Orthorhombic B5P4Sb from first principles

B5P4Sb was built from Ga5P4Sb (Imm2; itself made from GaP by substitution) by replacing Ga by B.

We optimised the atoms and lattice with plane-wave PBE in VASP, keeping the symmetry. We then ran r2SCAN (GPAW) on the result. For comparison we relaxed it with the machine-learned potential PET-MAD-S 1.6.

Computing times, on virtual CPUs of a shared server
Method | k-points | One run
PBE (VASP) | 7×7×7 | not given
r2SCAN (GPAW) | 7×7×7 | 18 min on 2 CPUs
PET-MAD-S 1.6 | n/a | under 1 s on 1 CPU
One run is the wall time to compute the 10-atom cell from scratch, at fixed geometry with those k-points, plus any analysis of its bands, orbitals and charges, which differs between methods.

The formation energy's elemental references include orthorhombic P. In PBE, the valence edge lies off the points of symmetry and was only roughly located, which at times puts the hole mass 10% or more off.

Orthorhombic, Imm2 (No. 44), with a = 3.311 Å, b = 16.585 Å, c = 4.692 Å
P 4d (0, 0.2041, 0.245), 4d (0, 0.3951, 0.250)
B 4d (0, 0.3002, 0.989), 4d (0, 0.1123, 0.984), 2b (0, 1/2, 0.058)
Sb 2a (0, 0, 0.254)

Property | Method and value
Band gap (eV) | PBE gives 0.49, r2SCAN gives 0.64
Formation energy (eV/atom) | PBE gives −0.193, PET-MAD-S 1.6 gives −0.268
Volume per atom (Å³) | PBE gives 12.88, PET-MAD-S 1.6 gives 12.76
Bulk modulus (GPa) | PET-MAD-S 1.6 gives 159
Harmonic-mean hole mass (m_e) | PBE gives 0.35

In PBE the gap is indirect; the valence edge is mainly B p and Sb p.

At 0 K, PET-MAD-S 1.6 finds no imaginary vibration in a supercell of 80 atoms.